Relaxed structures: Ti3VSi2Ge2

One point defect at a time was put into Ti3VSi2Ge2: Si vacancy; V-on-Ti antisite (site 2 of 3). The perfect cell has 32 atoms. Its lattice was held, and the atoms relaxed.

Ti3VSi2Ge2 (Pmmm), relaxed in r2SCAN:
{"group": "Pmmm", "cell": {"a": 3.58, "b": 4.432, "c": 7.464}, "sites": [["Ge", "2r", 0, 0.5, 0.2548], ["Si", "2s", 0.5, 0, 0.253], ["Ti", "1a", 0, 0, 0], ["Ti", "1c", 0, 0, 0.5], ["Ti", "1f", 0.5, 0.5, 0], ["V", "1h", 0.5, 0.5, 0.5]]}

Ti3VSi2Ge2 (Pmmm), relaxed in PBEsol:
{"group": "Pmmm", "cell": {"a": 3.547, "b": 4.377, "c": 7.462}, "sites": [["Ge", "2r", 0, 0.5, 0.2548], ["Si", "2s", 0.5, 0, 0.2534], ["Ti", "1a", 0, 0, 0], ["Ti", "1c", 0, 0, 0.5], ["Ti", "1f", 0.5, 0.5, 0], ["V", "1h", 0.5, 0.5, 0.5]]}

Ti3VSi2Ge2 (Pmmm), relaxed in r2SCAN+D3(BJ):
{"group": "Pmmm", "cell": {"a": 3.558, "b": 4.38, "c": 7.437}, "sites": [["Ge", "2r", 0, 0.5, 0.2547], ["Si", "2s", 0.5, 0, 0.253], ["Ti", "1a", 0, 0, 0], ["Ti", "1c", 0, 0, 0.5], ["Ti", "1f", 0.5, 0.5, 0], ["V", "1h", 0.5, 0.5, 0.5]]}

A neutral Si vacancy in Ti3VSi2Ge2 (Pmmm), 32-atom cell, relaxed in r2SCAN:
31
Lattice="-7.16 0 -4.4322 7.16 0 -4.4322 0 -7.4643 4.4322" pbc="T T T"
Ti -0.031 -0.009 -8.585
Ge 0.015 -1.885 -6.432
Ti -3.596 -3.771 -4.329
Ti -0.018 -3.727 -4.312
Ti 3.599 -3.727 -4.312
Si -1.799 -1.891 -4.157
Si 1.79 -1.9 -4.179
Si 5.379 -1.891 -4.157
Ti -3.549 -0.009 -4.153
Si -1.789 -5.576 -4.146
Si -5.37 -1.856 -4.113
Ge 0.004 -5.53 -2.164
Ge 3.577 -5.53 -2.164
V -5.37 -3.753 -2.114
V 1.79 -3.753 -2.129
V -1.814 -3.738 -2.086
V 5.394 -3.738 -2.086
Ge -3.595 -1.885 -2
Ge -0.022 -1.91 -1.997
Ge 3.602 -1.91 -1.997
Ti -1.782 -7.454 -1.931
Ti 1.79 -7.381 -1.916
Ge -3.604 -5.579 -1.882
Ti 1.79 -0.028 -1.916
Ti 0.016 -3.771 0.104
Ti -0.003 -7.452 0.293
Ti 3.583 -7.452 0.293
Si -1.791 -5.576 0.286
Si 1.79 -5.605 0.386
Ti -1.798 -7.454 2.501
Ge 0.024 -5.579 2.55

A neutral Si vacancy in Ti3VSi2Ge2 (Pmmm), 32-atom cell, relaxed in PBEsol:
31
Lattice="-7.0946 0 -4.3773 7.0946 0 -4.3773 0 -7.4618 4.3773" pbc="T T T"
Ti -0.025 -0.024 -8.5
Ge -0.062 -1.895 -6.342
Ti 1.774 -0.049 -6.305
Ti -3.539 -3.763 -4.223
Ti 0.007 -3.736 -4.209
Ti 3.541 -3.736 -4.209
Si -1.753 -5.572 -4.128
Si -5.321 -1.892 -4.125
Si -1.763 -1.889 -4.13
Si 1.774 -1.887 -4.141
Si 5.311 -1.889 -4.13
Ti -3.522 -0.024 -4.123
Ge 0.092 -5.542 -2.093
Ge 3.455 -5.542 -2.093
V -5.321 -3.671 -2.051
V -1.783 -3.801 -2.02
V 5.33 -3.801 -2.02
V 1.774 -3.647 -2.037
Ge -3.485 -1.895 -1.965
Ge -0.079 -1.897 -1.964
Ge 3.626 -1.897 -1.964
Ti -1.769 -7.386 -1.936
Ge -3.638 -5.568 -1.861
Ti 1.774 -0.086 -1.915
Si -1.794 -5.572 0.249
Ti -0.008 -3.763 0.154
Ti -0.002 -7.43 0.255
Ti 3.549 -7.43 0.255
Si 1.774 -5.578 0.293
Ti -1.778 -7.386 2.442
Ge 0.091 -5.568 2.516

A neutral V-on-Ti antisite (site 2 of 3) in Ti3VSi2Ge2 (Pmmm), 32-atom cell, relaxed in r2SCAN:
{"group": "Fmm2", "cell": {"a": 14.32, "b": 14.929, "c": 8.864}, "sites": [["Ge", "16e", 0.1231, 0.1266, 0.4005], ["Ge", "16e", 0.125, 0.1271, 0.9003], ["Si", "8c", 0, 0.1264, 0.1552], ["Si", "8c", 0, 0.1265, 0.6459], ["Si", "16e", 0.25, 0.1259, 0.6505], ["Ti", "4a", 0, 0, 0.9005], ["Ti", "8d", 0.1234, 0, 0.6468], ["Ti", "8d", 0.1234, 0, 0.154], ["Ti", "8d", 0.25, 0, 0.4004], ["Ti", "16e", 0.1248, 0.25, 0.1502], ["V", "4a", 0, 0, 0.4003], ["V", "8b", 0.25, 0.25, 0.4002], ["V", "8c", 0, 0.2485, 0.9002]]}

A neutral V-on-Ti antisite (site 2 of 3) in Ti3VSi2Ge2 (Pmmm), 32-atom cell, relaxed in PBEsol:
{"group": "Fmm2", "cell": {"a": 14.189, "b": 14.924, "c": 8.755}, "sites": [["Ge", "16e", 0.123, 0.1266, 0.4004], ["Ge", "16e", 0.1251, 0.127, 0.9004], ["Si", "8c", 0, 0.1265, 0.1536], ["Si", "8c", 0, 0.1265, 0.6473], ["Si", "16e", 0.25, 0.1261, 0.1505], ["Ti", "4a", 0, 0, 0.9003], ["Ti", "8d", 0.1235, 0, 0.6469], ["Ti", "8d", 0.1235, 0, 0.1537], ["Ti", "8d", 0.2499, 0, 0.4004], ["Ti", "16e", 0.125, 0.25, 0.6502], ["V", "4a", 0, 0, 0.4003], ["V", "8b", 0.25, 0.25, 0.4002], ["V", "8c", 0, 0.2483, 0.9003]]}

A neutral V-on-Ti antisite (site 2 of 3) in Ti3VSi2Ge2 (Pmmm), 32-atom cell, relaxed in r2SCAN+D3(BJ):
{"group": "Fmmm", "cell": {"a": 8.761, "b": 14.232, "c": 14.875}, "sites": [["Ge", "16m", 0, 0.123, 0.3734], ["Ge", "16m", 0, 0.125, 0.127], ["Si", "16j", 0.25, 0.25, 0.126], ["Si", "16n", 0.2457, 0, 0.3735], ["Ti", "4a", 0, 0, 0], ["Ti", "8h", 0, 0.2499, 0.5], ["Ti", "16k", 0.25, 0.1248, 0.25], ["Ti", "16o", 0.2465, 0.1234, 0.5], ["V", "4b", 0, 0, 0.5], ["V", "8c", 0, 0.25, 0.25], ["V", "8i", 0, 0, 0.2483]]}
